Monoclinic ZnSnHg4S2Se4 from first principles

This crystal was built from CdHg2SSe2 (Cmc21) by replacing 50% of the Cd by Zn in an ordered pattern, then replacing Cd by Sn.

VASP relaxed the cell in HSE06, with PBE PAW potentials (S, Zn, Se, Sn_d, Hg), a 450 eV cutoff, Gaussian smearing of 0.02 eV, 25% exact exchange screened at 0.2 1/Å, and energies, forces and stresses corrected to twice the k-points along each axis by r2SCAN's change. A copy was also relaxed with r2SCAN (VASP) and the machine-learned potential PET-OMat-S.

Computing times, on virtual CPUs of a shared Intel Xeon server
Method | k-points | One run
HSE06 (VASP) | 2×2×2 | 5.7 min on 4 CPUs
r2SCAN (VASP) | 4×4×4 | 4.7 min on 6 CPUs
PET-OMat-S | n/a | under 1 s on 1 CPU
One run is the wall time to compute the 12-atom cell from scratch, at fixed geometry with those k-points, plus any analysis of its bands, orbitals and charges, which differs between methods. Semilocal runs correct the energies, forces and stresses of HSE06 (VASP) for a coarse k-mesh, and a single run's time leaves them out.

Spin-orbit coupling is left out of the properties listed below, though the crystal holds Hg. The formation energy's elemental references include the S8 molecule. The HSE06 k-mesh is coarse, which can put its gap about 0.1 eV off.

Monoclinic, Cm (No. 8), with a = 7.335 Å, b = 12.632 Å, c = 7.242 Å, β = 94.4°
S 2a (0.306, 0, 0.174), 2a (0.666, 0, 0.575)
Se 4b (0.196, 0.1582, 0.626), 4b (0.329, 0.3385, 0.117)
Zn 2a (0.348, 0, 0.497)
Sn 2a (0.608, 0, 0.966)
Hg 4b (0.166, 0.1600, 0.996), 4b (0.345, 0.3367, 0.494)

Property | HSE06 | r2SCAN | PET-OMat-S
Band gap (eV) | 1.15 | 0.76 | n/a
Formation energy (eV/atom) | −0.338 | −0.311 | −0.265
Volume per atom (Å³) | 27.88 | 27.62 | 29.05
Bulk modulus (GPa) | n/a | n/a | 37
Harmonic-mean electron mass (m_e) | n/a | 0.302 | n/a
Harmonic-mean hole mass (m_e) | n/a | 0.72 | n/a

In HSE06 the gap is indirect.

At 0 K, PET-OMat-S finds no imaginary vibration at the zone centre.